Computed properties of SnPbSi2O8 (Cmmm)

This crystal was built from SnGeSi2O8 (Cmmm; itself made from SiO2 by substitution) by replacing Ge by Pb.

Method
r2SCAN: meta-GGA DFT (VASP), gave the structure
HSE06: hybrid DFT (VASP), at the r2SCAN geometry
PBEsol: plane-wave DFT (VASP), relaxed for itself

Computing times, on virtual CPUs of a shared Intel Xeon server
Method | k-points | One run
r2SCAN (VASP) | 5×5×4 | 2.8 min on 1 CPU
PBEsol (VASP) | 5×5×4 | 80 s on 1 CPU
LMBJ (VASP) | 5×5×4 | 3.6 min on 1 CPU
SCAN (VASP) | 5×5×4 | 3.4 min on 1 CPU
HSE06 (VASP) | 3×3×2 | 2.5 min on 4 CPUs
sX-LDA (VASP) | 3×3×2 | 4.2 min on 4 CPUs
One run is the wall time to compute the 12-atom cell from scratch, at fixed geometry with those k-points, plus any analysis of its bands, orbitals and charges, which differs between methods.

Spin-orbit coupling is left out of the properties listed below, though the crystal holds Pb. The thermal expansion is from quasi-harmonic theory to first order, for the perfect crystal. Against 74 measured crystals, r2SCAN's mean coefficient was typically 10% off, and one time in ten 30% or more. PBEsol's was no worse, at 9% and 21%. The phonons were computed in supercells, with k-meshes of their own. The learned potential's expansion is only a rough guide: typically 10% off PBEsol's, and at times a third or more.

Structure
Orthorhombic, Cmmm (No. 65), with a = 6.331 Å, b = 6.519 Å, c = 5.990 Å
O 4i (0, 0.322, 0), 8o (0.225, 0, 0.240), 4j (0, 0.330, 1/2)
Si 4l (0, 1/2, 0.246)
Pb 2d (0, 0, 1/2)
Sn 2a (0, 0, 0)

Properties
Property | r2SCAN | HSE06 | PBEsol
Band gap (eV) | 1.60 | 2.73 | 0.90
Formation energy (eV/atom) | −1.996 | n/a | −1.913
Volume per atom (Å³) | 10.30 | n/a | 10.37
Mean linear thermal expansion coefficient at 300 K (10⁻⁶/K) | 5.02 | n/a | 5.13

In r2SCAN the gap is direct; the valence edge is mainly O p.

Stability
At 0 K, r2SCAN finds no imaginary vibration at the zone centre.